Trigonal Sc2Cl3Br3 from first principles

The starting structure is that of ScCl3 (R-3), with half of the Cl replaced by Br in one ordered arrangement.

Method
We optimised the atoms and lattice with plane-wave PBE+D3(BJ), keeping the symmetry. We then ran the hybrid HSE06 on the result. For comparison we relaxed it with the machine-learned potential SevenNet-0+D3(BJ).

Computing times, on virtual CPUs of a shared Intel Xeon (Granite Rapids) server
Method | k-points | One run
PBE+D3(BJ) | 5×5×5 | 45 s on 1 CPU
r2SCAN+D3(BJ) | 5×5×5 | 47 s on 1 CPU
HSE06 | 3×3×3 | 3.2 min on 1 CPU
SevenNet-0+D3(BJ) | n/a | under 1 s on 1 CPU
One run is the wall time to compute the 8-atom cell from scratch, at fixed geometry with those k-points, plus any analysis of its bands, orbitals and charges, which differs between methods.

The HSE06 k-mesh misses a band edge, which was reached by a step of 0.09 eV along the PBE+D3(BJ) bands. The formation energy's elemental references include the Br2 molecule.

Structure
data_Sc2Cl3Br3
_symmetry_space_group_name_H-M 'R3'
_symmetry_Int_Tables_number 146
_cell_length_a 6.513
_cell_length_b 6.513
_cell_length_c 18.264
_cell_angle_alpha 90
_cell_angle_beta 90
_cell_angle_gamma 120
loop_
_atom_site_label
_atom_site_fract_x
_atom_site_fract_y
_atom_site_fract_z
Cl1 0.6332 0.0006 0.0795
Sc1 0 0 0.3367
Sc2 0 0 0.6695
Br1 0.0085 0.3326 0.2517

Sc has 3 Br at 2.64 and 3 Cl at 2.50 Å.

Stability
At 0 K, PBE+D3(BJ) finds no imaginary vibration at the zone centre.

Properties
Property | Method and value
Band gap (eV) | PBE+D3(BJ) gives 3.05, HSE06 gives 4.41
Formation energy (eV/atom) | PBE+D3(BJ) gives −2.117, SevenNet-0+D3(BJ) gives −2.170
Volume per atom (Å³) | PBE+D3(BJ) gives 27.96, SevenNet-0+D3(BJ) gives 27.51
Mean static permittivity | PBE+D3(BJ) gives 7.5
Bulk modulus (GPa) | PBE+D3(BJ) gives 15, SevenNet-0+D3(BJ) gives 12
Mean electronic permittivity | PBE+D3(BJ) gives 3.80

In PBE+D3(BJ) the gap is indirect; the valence edge is mainly Br p; the conduction edge is mainly Sc d.